Relaxed structures: La3ScO6

In La3ScO6, one O atom in 18 (next to 2 Sc) was replaced by N, F or Cl. All runs used one cell of 30 atoms, in which the atoms and the lattice relaxed.

La3ScO6 (Amm2), relaxed in HSE06:
{"group": "Amm2", "cell": {"a": 3.892, "b": 9.42, "c": 8.515}, "sites": [["La", "2a", 0, 0, 0.7356], ["La", "4e", 0.5, 0.1943, 0.0474], ["O", "2a", 0, 0, 0.0309], ["O", "2b", 0.5, 0, 0.264], ["O", "4d", 0, 0.1538, 0.498], ["O", "4e", 0.5, 0.1557, 0.7704], ["Sc", "2a", 0, 0, 0.338]]}

La3ScO6 (Amm2), relaxed in PBEsol:
{"group": "Amm2", "cell": {"a": 3.88, "b": 9.344, "c": 8.46}, "sites": [["La", "2b", 0.5, 0, 0.814], ["La", "4d", 0, 0.1941, 0.5024], ["O", "2a", 0, 0, 0.287], ["O", "2b", 0.5, 0, 0.5189], ["O", "4d", 0, 0.1554, 0.7797], ["O", "4e", 0.5, 0.1543, 0.0515], ["Sc", "2b", 0.5, 0, 0.2128]]}

La3ScO6 (Amm2), relaxed in r2SCAN+D3(BJ)-ATM:
{"group": "Amm2", "cell": {"a": 3.911, "b": 9.408, "c": 8.478}, "sites": [["La", "2b", 0.5, 0, 0.8145], ["La", "4d", 0, 0.1943, 0.5022], ["O", "2a", 0, 0, 0.2848], ["O", "2b", 0.5, 0, 0.5164], ["O", "4d", 0, 0.1549, 0.7799], ["O", "4e", 0.5, 0.1545, 0.053], ["Sc", "2b", 0.5, 0, 0.2141]]}

N substituting for O (next to 2 Sc) in La3ScO6 (Amm2), 1 in 18, spin-polarized, relaxed in HSE06:
30
Lattice="-0.3734 -3.9333 -6.3278 -6.3296 3.9333 -0.3415 5.9576 3.9359 -5.9877" pbc="T T T"
O 3.457 -0.014 -11.137
O 1.025 1.927 -10.75
O -0.309 3.959 -9.409
O -0.377 0.021 -9.341
O -2.95 1.986 -8.822
O 3.385 1.962 -8.497
La 1.046 1.963 -8.16
La 1.046 -1.952 -8.117
La -2.116 0.01 -7.593
La -2.115 3.948 -7.594
La 4.227 3.913 -7.265
O -4.566 -0.017 -7.199
O 1.762 0.035 -6.852
O 1.774 3.919 -6.856
O -0.897 -1.979 -6.793
O -0.883 1.986 -6.765
O -0.866 5.895 -6.77
Sc -4.502 -0.07 -5.195
O -2.498 -0.017 -5.141
O -2.503 3.969 -5.139
Sc 1.839 3.925 -4.865
Sc 1.819 0.083 -4.844
N -4.872 1.972 -4.823
La -1.207 -1.974 -4.466
La -1.234 1.981 -4.43
O 1.366 2.009 -4.39
La -1.192 5.896 -4.43
O 0.062 -0.051 -3.079
O -2.549 1.954 -2.48
La -4.874 1.96 -2.159

N substituting for O (next to 2 Sc) in La3ScO6 (Amm2), 1 in 18, spin-polarized, relaxed in PBEsol:
30
Lattice="-0.3632 -3.9095 -6.2856 -6.2874 3.9095 -0.3315 5.9297 3.9183 -5.9597" pbc="T T T"
O 3.452 -0.011 -11.07
O 1.029 1.932 -10.678
O -0.353 0.027 -9.289
O -0.301 3.941 -9.341
O -2.915 1.973 -8.764
O 3.376 1.957 -8.448
La 1.053 -1.939 -8.071
La 1.052 1.956 -8.117
La -2.089 0.012 -7.544
La -2.084 3.927 -7.549
O -4.525 -0.007 -7.154
La 4.209 3.895 -7.223
O 1.767 0.033 -6.826
O 1.772 3.898 -6.817
O -0.883 -1.967 -6.748
O -0.865 1.973 -6.724
O -0.849 5.867 -6.727
Sc -4.469 -0.047 -5.152
O -2.467 -0.007 -5.106
O -2.463 3.943 -5.111
Sc 1.82 0.07 -4.822
N -4.854 1.971 -4.765
Sc 1.828 3.905 -4.83
La -1.189 -1.961 -4.431
La -1.215 1.97 -4.402
O 1.352 1.991 -4.352
La -1.169 5.865 -4.402
O 0.062 -0.069 -3.055
O -2.527 1.943 -2.46
La -4.843 1.949 -2.143

N substituting for O (next to 2 Sc) in La3ScO6 (Amm2), 1 in 18, spin-polarized, relaxed in r2SCAN:
30
Lattice="-0.3764 -3.9499 -6.3349 -6.3367 3.9499 -0.3445 5.9621 3.9531 -5.9923" pbc="T T T"
O 3.452 -0.013 -11.14
O 1.027 1.941 -10.766
O -0.369 0.019 -9.363
O -0.311 3.978 -9.421
O -2.954 1.993 -8.831
O 3.386 1.972 -8.502
La 1.046 1.973 -8.17
La 1.046 -1.962 -8.13
La -2.12 0.01 -7.604
La -2.118 3.964 -7.605
La 4.227 3.931 -7.27
O -4.578 -0.015 -7.209
O 1.758 0.033 -6.861
O 1.765 3.937 -6.858
O -0.903 -1.987 -6.802
O -0.888 1.993 -6.776
O -0.873 5.922 -6.779
Sc -4.512 -0.065 -5.199
O -2.502 -0.015 -5.144
O -2.506 3.983 -5.143
Sc 1.832 3.942 -4.862
Sc 1.818 0.078 -4.848
N -4.878 1.981 -4.831
La -1.209 -1.981 -4.47
La -1.233 1.988 -4.437
O 1.371 2.013 -4.399
La -1.193 5.922 -4.437
O 0.063 -0.051 -3.084
O -2.552 1.963 -2.481
La -4.881 1.969 -2.164

N substituting for O (next to 2 Sc) in La3ScO6 (Amm2), 1 in 18, spin-polarized, relaxed in r2SCAN+D3(BJ)-ATM:
30
Lattice="-0.375 -3.946 -6.3156 -6.3174 3.946 -0.3432 5.9444 3.9495 -5.9744" pbc="T T T"
O 3.442 -0.013 -11.103
O 1.025 1.94 -10.735
O -0.305 3.974 -9.398
O -0.361 0.019 -9.341
O -2.944 1.991 -8.803
O 3.377 1.971 -8.475
La 1.043 -1.961 -8.107
La 1.043 1.971 -8.147
La -2.113 0.01 -7.58
La -2.112 3.96 -7.582
O -4.566 -0.014 -7.188
La 4.214 3.928 -7.247
O -0.902 -1.985 -6.781
O 1.751 0.033 -6.842
O -0.887 1.991 -6.755
O 1.756 3.933 -6.838
O -0.871 5.917 -6.759
Sc -4.501 -0.063 -5.18
O -2.493 -0.014 -5.125
O -2.496 3.979 -5.125
Sc 1.81 0.077 -4.83
N -4.862 1.98 -4.818
Sc 1.822 3.939 -4.842
La -1.204 -1.979 -4.456
La -1.228 1.986 -4.423
O 1.368 2.011 -4.387
La -1.188 5.917 -4.423
O 0.067 -0.051 -3.079
O -2.544 1.961 -2.472
La -4.867 1.967 -2.158

F substituting for O (next to 2 Sc) in La3ScO6 (Amm2), 1 in 18, spin-polarized, relaxed in HSE06:
30
Lattice="-0.3985 -3.9479 -6.3201 -6.3221 3.9479 -0.3667 5.9229 3.9469 -5.9529" pbc="T T T"
O 3.436 -0.019 -11.128
O 0.989 1.941 -10.739
O -0.244 4.069 -9.499
O -0.457 0.004 -9.286
O -2.961 1.983 -8.795
O 3.369 1.967 -8.437
La 1.023 -1.9 -8.153
La 1.022 1.92 -8.153
La -2.162 0.014 -7.572
La -2.161 3.941 -7.573
O -4.645 -0.008 -7.154
La 4.185 3.941 -7.231
O 1.764 3.929 -6.868
O -0.903 -1.974 -6.76
O 1.704 0.02 -6.773
O -0.935 1.983 -6.78
O -0.927 5.915 -6.787
Sc -4.55 -0.107 -5.172
O -2.567 -0.008 -5.087
O -2.582 3.968 -5.114
F -4.787 1.976 -4.934
Sc 1.756 0.117 -4.789
Sc 1.805 3.936 -4.838
La -1.295 -1.991 -4.445
La -1.199 2.048 -4.44
O 1.354 2.004 -4.385
La -1.198 5.868 -4.439
O 0.156 -0.136 -3.181
O -2.581 1.974 -2.507
La -4.895 1.957 -2.103

F substituting for O (next to 2 Sc) in La3ScO6 (Amm2), 1 in 18, spin-polarized, relaxed in PBEsol:
30
Lattice="-0.3827 -3.9278 -6.2748 -6.2767 3.9278 -0.3511 5.8934 3.927 -5.9232" pbc="T T T"
O 3.428 -0.012 -11.044
O 1.001 1.931 -10.663
O -0.253 4.031 -9.402
O -0.395 0.001 -9.259
O -2.921 1.967 -8.729
O 3.355 1.961 -8.383
La 1.029 -1.919 -8.104
La 1.026 1.928 -8.092
La -2.121 0.009 -7.525
La -2.121 3.92 -7.525
La 4.176 3.926 -7.194
O -4.591 0.001 -7.104
O 1.711 0.007 -6.753
O 1.754 3.915 -6.817
O -0.884 -1.963 -6.709
O -0.913 1.967 -6.73
O -0.907 5.888 -6.73
Sc -4.508 -0.103 -5.126
O -2.53 0.001 -5.052
O -2.529 3.935 -5.077
Sc 1.764 0.109 -4.77
F -4.783 1.966 -4.849
Sc 1.8 3.92 -4.806
La -1.265 -1.973 -4.406
La -1.175 2.009 -4.403
O 1.367 1.994 -4.371
La -1.187 5.856 -4.4
O 0.134 -0.108 -3.131
O -2.56 1.965 -2.482
La -4.862 1.955 -2.09

F substituting for O (next to 2 Sc) in La3ScO6 (Amm2), 1 in 18, spin-polarized, relaxed in r2SCAN:
30
Lattice="-0.3988 -3.9623 -6.3273 -6.3292 3.9623 -0.3669 5.9295 3.9608 -5.9594" pbc="T T T"
O 3.436 -0.017 -11.132
O 1 1.949 -10.761
O -0.256 4.069 -9.498
O -0.434 0.004 -9.319
O -2.963 1.985 -8.805
O 3.373 1.976 -8.445
La 1.024 -1.918 -8.166
La 1.023 1.934 -8.161
La -2.161 0.014 -7.584
La -2.159 3.953 -7.585
O -4.654 0 -7.162
La 4.192 3.957 -7.241
O 1.757 3.945 -6.871
O -0.907 -1.978 -6.767
O 1.701 0.011 -6.785
O -0.936 1.985 -6.788
O -0.929 5.938 -6.795
Sc -4.557 -0.105 -5.175
O -2.57 0 -5.088
O -2.58 3.974 -5.114
F -4.814 1.982 -4.918
Sc 1.759 0.113 -4.796
Sc 1.803 3.952 -4.84
La -1.29 -1.996 -4.45
La -1.196 2.045 -4.445
O 1.371 2.01 -4.406
La -1.201 5.896 -4.444
O 0.149 -0.119 -3.178
O -2.586 1.984 -2.506
La -4.901 1.966 -2.112

F substituting for O (next to 2 Sc) in La3ScO6 (Amm2), 1 in 18, spin-polarized, relaxed in r2SCAN+D3(BJ)-ATM:
30
Lattice="-0.3943 -3.956 -6.31 -6.312 3.956 -0.3625 5.9169 3.9547 -5.9468" pbc="T T T"
O 3.435 -0.017 -11.102
O 1.006 1.945 -10.736
O -0.248 4.061 -9.475
O -0.426 0.004 -9.296
O -2.951 1.982 -8.781
O 3.368 1.971 -8.424
La 1.025 -1.918 -8.145
La 1.024 1.931 -8.14
La -2.152 0.013 -7.561
La -2.149 3.946 -7.564
La 4.186 3.951 -7.225
O -4.642 0.003 -7.141
O 1.755 3.939 -6.856
O 1.698 0.009 -6.77
O -0.929 1.982 -6.768
O -0.923 5.927 -6.775
O -0.902 -1.974 -6.748
Sc -4.545 -0.103 -5.156
O -2.56 0.003 -5.069
O -2.568 3.965 -5.098
F -4.799 1.98 -4.9
Sc 1.757 0.111 -4.783
Sc 1.802 3.946 -4.828
La -1.281 -1.992 -4.436
La -1.19 2.038 -4.431
O 1.374 2.008 -4.398
La -1.195 5.887 -4.43
O 0.148 -0.115 -3.167
O -2.578 1.982 -2.497
La -4.887 1.964 -2.106

Cl substituting for O (next to 2 Sc) in La3ScO6 (Amm2), 1 in 18, spin-polarized, relaxed in HSE06:
30
Lattice="-0.3507 -4.0222 -6.3445 -6.3462 4.0222 -0.3187 5.9968 4.0246 -6.0271" pbc="T T T"
O 3.501 -0.016 -11.2
O 1.043 1.868 -10.759
O -0.343 4.012 -9.366
O -0.392 0.025 -9.317
O -2.963 2.059 -8.807
O 3.423 2.002 -8.534
La 1.056 2.05 -8.173
La 1.07 -2 -8.106
La -2.077 0.004 -7.623
La -2.098 4.049 -7.602
La 4.299 3.993 -7.334
O -4.52 -0.119 -7.248
O 1.769 0.144 -6.855
O 1.823 4.007 -6.875
O -0.866 -2.045 -6.82
O -0.844 6.025 -6.783
O -0.888 2.059 -6.744
Sc -4.441 -0.352 -5.247
O -2.44 -0.119 -5.178
O -2.514 4.166 -5.12
Cl -4.697 2.011 -4.99
Sc 1.858 0.362 -4.881
Sc 1.874 4.012 -4.897
La -1.255 -2.082 -4.47
La -1.259 2.023 -4.428
O 1.354 2.165 -4.375
La -1.193 6.072 -4.415
O 0.116 0.019 -3.13
O -2.536 1.977 -2.486
La -4.884 1.94 -2.084

Cl substituting for O (next to 2 Sc) in La3ScO6 (Amm2), 1 in 18, spin-polarized, relaxed in PBEsol:
30
Lattice="-0.3485 -4.0212 -6.2786 -6.2803 4.0212 -0.3168 5.9326 4.0227 -5.9626" pbc="T T T"
O 3.473 -0.02 -11.067
O 1.031 1.866 -10.648
O -0.26 4.025 -9.351
O -0.382 0.026 -9.228
O -2.921 2.049 -8.709
O 3.384 2.003 -8.434
La 1.047 2.029 -8.082
La 1.057 -2 -8.015
La -2.065 0.002 -7.536
La -2.067 4.049 -7.534
La 4.248 3.991 -7.252
O -4.504 -0.111 -7.142
O 1.772 0.131 -6.814
O 1.786 4.001 -6.814
O -0.877 -2.039 -6.743
O -0.888 2.049 -6.686
O -0.847 6.025 -6.712
Sc -4.43 -0.336 -5.159
O -2.447 -0.111 -5.095
O -2.458 4.152 -5.091
Cl -4.616 2.019 -4.973
Sc 1.833 0.358 -4.825
Sc 1.844 4.006 -4.836
La -1.229 -2.049 -4.418
La -1.254 2.021 -4.383
La -1.186 6.05 -4.373
O 1.322 2.156 -4.311
O 0.091 -0.009 -3.074
O -2.516 1.982 -2.442
La -4.839 1.972 -2.078

Cl substituting for O (next to 2 Sc) in La3ScO6 (Amm2), 1 in 18, spin-polarized, relaxed in r2SCAN:
30
Lattice="-0.3601 -4.0537 -6.3359 -6.3377 4.0537 -0.3282 5.9779 4.0546 -6.0082" pbc="T T T"
O 3.481 -0.02 -11.164
O 1.034 1.88 -10.751
O -0.294 4.048 -9.417
O -0.398 0.024 -9.312
O -2.965 2.069 -8.79
O 3.404 2.019 -8.507
La 1.045 2.05 -8.151
La 1.057 -2.011 -8.087
La -2.094 0.002 -7.607
La -2.103 4.083 -7.598
La 4.278 4.022 -7.314
O -4.55 -0.122 -7.217
O 1.764 0.142 -6.858
O 1.794 4.034 -6.864
O -0.888 -2.06 -6.809
O -0.862 6.073 -6.774
O -0.907 2.069 -6.743
Sc -4.471 -0.346 -5.218
O -2.472 -0.122 -5.15
O -2.503 4.196 -5.126
Cl -4.659 2.031 -5.03
Sc 1.836 0.362 -4.859
Sc 1.856 4.04 -4.88
La -1.252 -2.076 -4.464
La -1.27 2.043 -4.425
O 1.343 2.178 -4.364
La -1.206 6.104 -4.413
O 0.103 0.001 -3.117
O -2.538 1.993 -2.474
La -4.882 1.978 -2.098

Cl substituting for O (next to 2 Sc) in La3ScO6 (Amm2), 1 in 18, spin-polarized, relaxed in r2SCAN+D3(BJ)-ATM:
30
Lattice="-0.363 -4.0556 -6.3091 -6.3108 4.0556 -0.3312 5.9472 4.055 -5.9773" pbc="T T T"
O 3.452 -0.019 -11.106
O 1.017 1.885 -10.7
O -0.305 4.06 -9.371
O -0.389 0.021 -9.286
O -2.957 2.072 -8.748
O 3.385 2.02 -8.461
La 1.034 2.058 -8.114
La 1.05 -2.011 -8.049
La -2.087 0.001 -7.579
La -2.105 4.088 -7.562
La 4.25 4.021 -7.275
O -4.534 -0.124 -7.202
O -0.891 -2.062 -6.783
O 1.736 0.143 -6.82
O 1.774 4.037 -6.827
O -0.914 2.072 -6.715
O -0.87 6.076 -6.747
Sc -4.453 -0.349 -5.201
O -2.452 -0.124 -5.131
O -2.503 4.199 -5.09
Cl -4.62 2.025 -5.033
Sc 1.811 0.355 -4.823
Sc 1.829 4.044 -4.841
La -1.242 -2.085 -4.445
La -1.27 2.045 -4.41
La -1.205 6.113 -4.394
O 1.334 2.175 -4.344
O 0.125 -0.012 -3.128
O -2.526 1.993 -2.462
La -4.863 1.971 -2.1
